Crystal record: AlGa3S4Te2 (Cm)

This crystal was built from Ga2S2Te (I41md) by replacing 25% of the Ga by Al in an ordered pattern.

r2SCAN: meta-GGA DFT (our DFT code), gave the structure
G0W0@HSE06: many-body GW (VASP), at the r2SCAN geometry
PBEsol: plane-wave DFT (our DFT code), relaxed for itself

Computing times, on virtual CPUs of a shared AMD EPYC server
Method | k-points | One run
r2SCAN (our DFT code) | 5×5×5 | 2.8 min on 1 CPU
PBEsol (our DFT code) | 5×5×5 | 89 s on 1 CPU
MS1 (VASP) | 5×5×5 | not given
HSE06 (VASP) | 2×2×2 | not given
G0W0@HSE06 (VASP) | 2×2×2 | not given
evGW0@PBEsol (VASP) | 2×2×2 | not given
One run is the wall time to compute the 10-atom cell from scratch, at fixed geometry with those k-points, plus any analysis of its bands, orbitals and charges, which differs between methods. Semilocal runs correct the energies, forces and stresses of HSE06 (VASP) for a coarse k-mesh, and a single run's time leaves them out.

The G0W0@HSE06 k-mesh misses a band edge, which was reached by a step of 0.17 eV along the r2SCAN bands. Spin-orbit coupling is left out of the properties listed below, though the crystal holds Te. The formation energy's elemental references include the S8 molecule.

The crystal is monoclinic (Cm). Its primitive cell in extended XYZ format, in Å:
10
Lattice="-3.5694 3.5532 5.1035 3.5694 -3.5705 5.1156 3.5694 3.5705 -5.1156" pbc="T T T"
S 0 1.861 2.261
S -1.862 3.56 4.826
S 0 5.279 2.282
S 1.862 3.56 4.826
Al 0 1.528 0.016
Ga -1.588 3.57 2.54
Ga 0 5.534 -0.003
Ga 1.588 3.57 2.54
Te 0 0.013 6.035
Te 3.569 -0.027 3.517

At 0 K, r2SCAN finds no imaginary vibration at the zone centre.

Property | Method and value
Band gap (eV) | r2SCAN gives 2.43, G0W0@HSE06 gives 3.76, PBEsol gives 1.96
Formation energy (eV/atom) | r2SCAN gives −0.798, PBEsol gives −0.646
Volume per atom (Å³) | r2SCAN gives 25.98, PBEsol gives 25.13
Mean static permittivity | r2SCAN gives 8.2, PBEsol gives 9.4
Bulk modulus (GPa) | PBEsol gives 27
Harmonic-mean hole mass (m_e) | r2SCAN gives 1.68

In r2SCAN the gap is indirect; the conduction edge is mainly Ga s and S p. The self-consistent evGW0@PBEsol in the program VASP gives a band gap of 3.46 eV.